Computed properties of Mg2TaIn (P4/mmm)

Mg2TaIn was derived from Mg2HfIn (P4/mmm) by replacing Hf by Ta.

The geometry is from r2SCAN (500 eV cutoff) under symmetry constraints. Values from the hybrid HSE06 follow a separate relaxation.

Computing times, on virtual CPUs of a shared AMD EPYC server
Method | k-points | One run
r2SCAN | 9×9×8 | 26 s on 1 CPU
r2SCAN+SOC | 9×9×8 | 40 s on 1 CPU
HSE06 | 7×7×7 | 43 s on 2 CPUs
One run is the wall time to compute the 4-atom cell from scratch, at fixed geometry with those k-points, plus any analysis of its bands, orbitals and charges, which differs between methods.

The plasma energy is the unscreened one, from the bands' slopes on the Fermi surface, which was sampled on a fine grid of its own, and not on the k-mesh. It is not the plasmon's energy, which is shifted by transitions between bands. Among metals that have been measured, Drude fits to optical data mostly come within 10% of such values for simple and noble metals. They are up to about 40% lower for transition metals and their compounds, and lower still for strongly correlated ones. The mean over directions is a root mean square. Spin-orbit coupling can matter with Ta: in tests on metals with 5d elements, it lowered the plasma energy by 5% typically and 17% at most. The resistivity is only the part that phonons cause in a perfect, ordered crystal, by the Boltzmann equation with harmonic phonons and no thermal expansion. In tests, half of 74 compounds measured 1.1 to 2 times r2SCAN's value, or 1.2 to 2.1 times PBEsol's, in part from their defects. A quarter measured more, carbides often several times as much, and a few about a third less than was computed. Spin-orbit coupling is left out, and can matter with Ta: in tests with Ta, W, Re, Ir and Pt, leaving it out put the resistivity 4 to 36% low. The mean over directions is the inverse of the mean conductivity, and is near a polycrystal's value. HSE06 tends to make a metal's bands too wide and its moments too large, so a GGA is often nearer to measurement.

Formation energy (eV/atom): r2SCAN gives 0.147, HSE06 gives 0.156
Volume per atom (Å³): r2SCAN gives 19.43, HSE06 gives 19.42
Resistivity from phonons at 300 K (mean over directions), in μΩ cm: r2SCAN gives 11.7
Drude plasma energy (mean over directions), in eV: r2SCAN gives 4.07

It has no band gap in r2SCAN, and the states at the Fermi level are mainly Ta d. It has none in HSE06 either.

At 0 K, r2SCAN finds no imaginary vibration in a supercell of 108 atoms. In r2SCAN it is unstable against its elements.

The crystal is tetragonal, P4/mmm (No. 123), with a = 4.223 Å, c = 4.358 Å. Its sites are Mg 2e (0, 1/2, 1/2); In 1c (1/2, 1/2, 0); Ta 1a (0, 0, 0).